Relaxed structures: BaMgS2O8

In BaMgS2O8, every Ba atom was replaced by Ca or Sr. Each began in the structure of BaMgS2O8, and the atoms and the lattice relaxed within its symmetry.

BaMgS2O8 (R-3), relaxed in r2SCAN+D3(BJ) (our DFT code):
{"group": "R-3", "cell": {"a": 4.883, "c": 21.756}, "sites": [["Ba", "3a", 0, 0, 0], ["Mg", "3b", 0, 0, 0.5], ["O", "6c", 0, 0, 0.3118], ["O", "18f", 0.0228, 0.2988, 0.2229], ["S", "6c", 0, 0, 0.2435]]}

BaMgS2O8 (R-3), relaxed in LDA (SIESTA):
{"group": "R-3", "cell": {"a": 4.804, "c": 21.178}, "sites": [["Ba", "3a", 0, 0, 0], ["Mg", "3b", 0, 0, 0.5], ["O", "6c", 0, 0, 0.3155], ["O", "18f", 0.0083, 0.7089, 0.2234], ["S", "6c", 0, 0, 0.2448]]}

CaMgS2O8 (R-3), relaxed in PBEsol (our DFT code):
{"group": "R-3", "cell": {"a": 4.717, "c": 20.722}, "sites": [["Ca", "3a", 0, 0, 0], ["Mg", "3b", 0, 0, 0.5], ["O", "6c", 0, 0, 0.3216], ["O", "18f", 0.0006, 0.7006, 0.7722], ["S", "6c", 0, 0, 0.2498]]}

CaMgS2O8 (R-3), relaxed in r2SCAN+D3(BJ) (our DFT code):
{"group": "R-3", "cell": {"a": 4.698, "c": 20.552}, "sites": [["Ca", "3a", 0, 0, 0], ["Mg", "3b", 0, 0, 0.5], ["O", "6c", 0, 0, 0.3217], ["O", "18f", 0.0004, 0.7012, 0.7724], ["S", "6c", 0, 0, 0.2497]]}

CaMgS2O8 (R-3), relaxed in LDA (SIESTA):
{"group": "R-3", "cell": {"a": 4.637, "c": 20.048}, "sites": [["Ca", "3a", 0, 0, 0], ["Mg", "3b", 0, 0, 0.5], ["O", "6c", 0, 0, 0.3255], ["O", "18f", 0.012, 0.7007, 0.7718], ["S", "6c", 0, 0, 0.2511]]}

SrMgS2O8 (R-3), relaxed in r2SCAN+D3(BJ) (our DFT code):
{"group": "R-3", "cell": {"a": 4.773, "c": 21.056}, "sites": [["Mg", "3b", 0, 0, 0.5], ["O", "6c", 0, 0, 0.3175], ["O", "18f", 0.0092, 0.299, 0.2256], ["S", "6c", 0, 0, 0.2471], ["Sr", "3a", 0, 0, 0]]}

SrMgS2O8 (R-3), relaxed in LDA (SIESTA):
{"group": "R-3", "cell": {"a": 4.703, "c": 20.531}, "sites": [["Mg", "3b", 0, 0, 0.5], ["O", "6c", 0, 0, 0.3213], ["O", "18f", 0.0032, 0.7002, 0.7738], ["S", "6c", 0, 0, 0.2484], ["Sr", "3a", 0, 0, 0]]}

SrMgS2O8 (R-3), held on the lattice of BaMgS2O8, relaxed in r2SCAN (our DFT code):
{"group": "R-3", "cell": {"a": 4.903, "c": 21.963}, "sites": [["Mg", "3b", 0, 0, 0.5], ["O", "6c", 0, 0, 0.3129], ["O", "18f", 0.0216, 0.7239, 0.2245], ["S", "6c", 0, 0, 0.245], ["Sr", "3a", 0, 0, 0]]}

SrMgS2O8 (R-3), held on the lattice of BaMgS2O8, relaxed in PBEsol (our DFT code):
{"group": "R-3", "cell": {"a": 4.887, "c": 21.917}, "sites": [["Mg", "3b", 0, 0, 0.5], ["O", "6c", 0, 0, 0.3139], ["O", "18f", 0.0185, 0.7197, 0.2249], ["S", "6c", 0, 0, 0.2456], ["Sr", "3a", 0, 0, 0]]}

SrMgS2O8 (R-3), held on the lattice of BaMgS2O8, relaxed in r2SCAN+D3(BJ) (our DFT code):
{"group": "R-3", "cell": {"a": 4.883, "c": 21.757}, "sites": [["Mg", "3b", 0, 0, 0.5], ["O", "6c", 0, 0, 0.3139], ["O", "18f", 0.0192, 0.2978, 0.2247], ["S", "6c", 0, 0, 0.2455], ["Sr", "3a", 0, 0, 0]]}

SrMgS2O8 (R-3), held on the lattice of BaMgS2O8, relaxed in LDA (SIESTA):
{"group": "R-3", "cell": {"a": 4.804, "c": 21.179}, "sites": [["Mg", "3b", 0, 0, 0.5], ["O", "6c", 0, 0, 0.3182], ["O", "18f", 0.0047, 0.2985, 0.2257], ["S", "6c", 0, 0, 0.2473], ["Sr", "3a", 0, 0, 0]]}
